Computed properties of Al3Ga3N4As2 (Amm2)

This crystal was built from Al3B3N4P2 (Amm2; itself made from BN by substitution) by replacing B by Ga, then replacing P by As.

Method
We optimised the atoms and lattice with plane-wave PBE+D3(BJ) in VASP, keeping the symmetry.

Computing times, on virtual CPUs of a shared server
Method | k-points | One run
PBE+D3(BJ) (VASP) | 9×9×7 | 3.4 min on 6 CPUs
One run is the wall time to compute the 12-atom cell from scratch, at fixed geometry with those k-points, plus any analysis of its bands, orbitals and charges, which differs between methods.

The cell's proportions changed by 26% as it relaxed. A machine-learned potential finds that this structure, once disturbed, distorts and gains at least 85 meV per atom. The density of states is a broadened average over interpolated bands, and can be 20% or more from the value at the Fermi level itself.

Properties
Property | PBE+D3(BJ)
Formation energy (eV/atom) | −0.275
Volume per atom (Å³) | 14.78
Density of states within 0.4 eV of E_F (states/eV per atom) | 0.22

It has no band gap in PBE+D3(BJ).

Structure
data_Al3Ga3N4As2
_symmetry_space_group_name_H-M 'Amm2'
_symmetry_Int_Tables_number 38
_cell_length_a 4.047
_cell_length_b 3.202
_cell_length_c 27.379
_cell_angle_alpha 90
_cell_angle_beta 90
_cell_angle_gamma 90
loop_
_atom_site_label
_atom_site_fract_x
_atom_site_fract_y
_atom_site_fract_z
Ga1 0 0 0.0909
Ga2 0.5 0 0.6452
Ga3 0.5 0 0.2593
N1 0 0 0.6359
N2 0 0 0.2507
N3 0.5 0 0.7147
N4 0 0 0.9391
Al1 0.5 0 0.9508
Al2 0 0 0.7166
Al3 0 0 0.4026
As1 0.5 0 0.041
As2 0.5 0 0.3532